Pd10Sn2Te3Se (Amm2)

Pd10Sn2Te3Se was modelled from Pd5SnTe2 (I4/mmm) by replacing 25% of the Te by Se in an ordered pattern.

How was it computed?
Structure relaxed by r2SCAN+D3(BJ) in the program VASP.

Computing times, on virtual CPUs of a shared Intel Xeon server
Method | k-points | One run
r2SCAN+D3(BJ) (VASP) | 6×6×6 | 3.7 min on 8 CPUs
One run is the wall time to compute the 16-atom cell from scratch, at fixed geometry with those k-points, plus any analysis of its bands, orbitals and charges, which differs between methods.

The density of states is a broadened average over interpolated bands, and can be 20% or more from the value at the Fermi level itself.

Where are the atoms?
The crystal is orthorhombic (Amm2). Its primitive cell in POSCAR format:
Pd10Sn2Te3Se
1.0
-4.002 4.002 0
-4.0022 -4.0022 0
2.0011 2.0011 9.6353
Pd Sn Se Te
10 2 1 3
Direct
0 0.9998 0.9997
0.5 0.5015 0.0031
0.7513 0.3521 0.207
0.2487 0.8549 0.207
0.7495 0.1482 0.7957
0.2505 0.6475 0.7957
0.7513 0.8549 0.207
0.2487 0.3521 0.207
0.7495 0.6475 0.7957
0.2505 0.1482 0.7957
0 0.501 0.0019
0.5 0.0008 0.0016
0 0.1823 0.3646
0.5 0.6921 0.3843
0.5 0.3083 0.6166
0 0.8087 0.6175

What does the calculation predict?
Formation energy (eV/atom): r2SCAN+D3(BJ) gives −0.443
Volume per atom (Å³): r2SCAN+D3(BJ) gives 19.29
Density of states within 0.4 eV of E_F (states/eV per atom): r2SCAN+D3(BJ) gives 0.41

It has no band gap in r2SCAN+D3(BJ), and the states at the Fermi level are mainly Pd d.